ZrPt3S8 (P-3m1)

This crystal was derived from HfS2 (P-3m1) by replacing 25% of the Hf by Zr in an ordered pattern, then replacing Hf by Pt.

We optimised the atoms and lattice with plane-wave r2SCAN+D3(BJ) in our DFT code, keeping the symmetry. For comparison we relaxed it with the hybrid HSE06+D3(BJ) (our DFT code) and rVV10 (our DFT code).

Computing times, on virtual CPUs of a shared AMD EPYC server
Method | k-points | One run
r2SCAN+D3(BJ) (our DFT code) | 5×5×5 | 56 s on 1 CPU
r2SCAN+D3(BJ) (GPAW) | 5×5×5 | not given
rVV10 (our DFT code) | 5×5×5 | 38 s on 1 CPU
r2SCAN (GPAW) | 5×5×5 | not given
DD-PBE0 (VASP) | 3×3×3 | not given
HSE06+D3(BJ) (our DFT code) | 5×5×5 | 57 s on 4 CPUs
One run is the wall time to compute the 12-atom cell from scratch, at fixed geometry with those k-points, plus any analysis of its bands, orbitals and charges, which differs between methods. One run of DD-PBE0 (VASP) leaves out the run for its permittivity.

A machine-learned potential finds that this structure, once disturbed, distorts and gains at least 10 meV per atom. Spin-orbit coupling is left out of the properties listed below, though the crystal holds Pt. The formation energy's elemental references include the S8 molecule. HSE06+D3(BJ) (our DFT code): In tests on layered crystals, this functional made a layer's own lattice about 1% too small, and put the layers about 3% too close.

{"space_group": "P-3m1 (No. 164)", "abc_angstrom": [7.047, 7.047, 5.565], "angles": [90, 90, 120], "sites": [["S", "6i", 0.354, 0.177, 0.249], ["S", "2d", 0.3333, 0.6667, 0.2212], ["Zr", "1a", 0, 0, 0], ["Pt", "3e", 0, 0.5, 0]]}

Property | r2SCAN+D3(BJ) | HSE06+D3(BJ) | rVV10
Band gap (eV) | 1.00 | 1.22 | 0.58
Formation energy (eV/atom) | −0.781 | −0.788 | −0.704
Volume per atom (Å³) | 19.94 | 18.72 | 20.41
Bulk modulus (GPa) | n/a | 52 | 45

In r2SCAN+D3(BJ) the gap is indirect; the valence edge is mainly S p; the conduction edge is mainly S p, Zr d and Pt d. BEEF-vdW in the program VASP disagrees on the volume per atom, giving 22.36 Å³. Local-orbital LDA in the program SIESTA disagrees on the band gap, giving 0.21 eV.

At 0 K, r2SCAN+D3(BJ) finds it unstable, with imaginary vibration at the zone centre (down to 109i cm⁻¹).